Relaxed structures: FeCo3

Films of FeCo3 were cut with (001) or (100) faces. Each has the bulk's composition, and bare surfaces. Indices refer to the conventional cell of the ordered crystal (P2/m). On the cubic axes of the simpler crystal in which Fe and Co aren't told apart, (001) is of the type {111} and (100) is of the type {311}. The in-plane lattice was held at the bulk's, and all atoms relaxed.

The (001) surface of FeCo3 (P2/m), 8.1 Å film, spin-polarized, relaxed in PBEsol (VASP):
8
Lattice="4.2511 0 0 0 2.4732 0 0 0 19.0327" pbc="T T F"
Fe 2.771 0 6.489
Co 0.643 1.237 6.563
Co 1.301 0 8.529
Co 3.442 1.237 8.509
Co 4.161 0 10.504
Co 2.019 1.237 10.523
Fe 2.69 0 12.544
Co 0.567 1.237 12.47

The (100) surface of FeCo3 (P2/m), 8.4 Å film, spin-polarized, relaxed in PBEsol (VASP):
16
Lattice="2.4732 0 0 0 8.204 0 0 0 20.3086" pbc="T T F"
Co 1.237 7.073 6.608
Fe 0 2.972 6.655
Co 0 0.71 7.543
Co 1.237 4.89 7.452
Co 1.237 2.53 8.628
Co 0 6.693 8.59
Co 1.237 0.321 9.615
Fe 0 4.448 9.558
Co 1.237 6.307 10.693
Fe 0 2.18 10.75
Co 1.237 4.098 11.68
Co 0 8.139 11.719
Co 0 5.918 12.765
Co 1.237 1.737 12.856
Fe 0 3.656 13.653
Co 1.237 7.758 13.701
